Orthorhombic Cu2AsSe2S from first principles

The starting structure is a calculated one from the Alexandria database (agm004751352).

Our DFT code relaxed the cell in r2SCAN, with our DFT code's soft PAW datasets, plane waves to 500 eV, Gaussian smearing of 0.1 eV. That geometry also served for the hybrid HSE06 (our DFT code). A copy was also relaxed with PBEsol (our DFT code) and the machine-learned potential PET-OMat-S.

Computing times, on virtual CPUs of a shared AMD EPYC server
Method | k-points | One run
r2SCAN (our DFT code) | 5×5×5 | 2.4 min on 1 CPU
r2SCAN (VASP) | 5×5×5 | not given
PBEsol (our DFT code) | 5×5×5 | 95 s on 1 CPU
r2SCAN+rVV10 (our DFT code) | 5×5×5 | 1.8 min on 2 CPUs
HSE06 (our DFT code) | 5×5×5 | 1.7 min on 8 CPUs
HSE12 (our DFT code) | 5×5×5 | 2.2 min on 8 CPUs
PET-OMat-S | n/a | under 1 s on 1 CPU
One run is the wall time to compute the 12-atom cell from scratch, at fixed geometry with those k-points, plus any analysis of its bands, orbitals and charges, which differs between methods.

The formation energy's elemental references include the S8 molecule. HSE06 tends to make a metal's bands too wide and its moments too large, so a GGA is often nearer to measurement. The density of states is a broadened average over interpolated bands, and can be 20% or more from the value at the Fermi level itself.

Property | Method and value
Formation energy (eV/atom) | r2SCAN gives −0.191, PBEsol gives −0.124, PET-OMat-S gives −0.139
Volume per atom (Å³) | r2SCAN gives 22.02, PBEsol gives 21.30, PET-OMat-S gives 22.55
Bulk modulus (GPa) | PBEsol gives 57, PET-OMat-S gives 48
Density of states within 0.4 eV of E_F (states/eV per atom) | r2SCAN gives 0.52, HSE06 gives 0.40, PBEsol gives 0.50
Shear modulus (GPa) | PBEsol gives 13, PET-OMat-S gives 15
Debye temperature from elasticity (K) | PBEsol gives 191, PET-OMat-S gives 207
Highest phonon at Γ (cm⁻¹) | PBEsol gives 339, PET-OMat-S gives 331

It has no band gap in r2SCAN, and the states at the Fermi level are mainly Se p and Cu d. It has none in HSE06 or HSE12 either.

At 0 K, PBEsol finds no imaginary vibration at the zone centre.

{"space_group": "Cmc21 (No. 36)", "abc_angstrom": [11.192, 7.487, 6.306], "angles": [90, 90, 90], "sites": [["S", "4a", 0, 0.2575, 0.3535], ["Cu", "8b", 0.1687, 0.1568, 0.4989], ["As", "4a", 0, 0.3107, 0.0059], ["Se", "8b", 0.3252, 0.3518, 0.3752]]}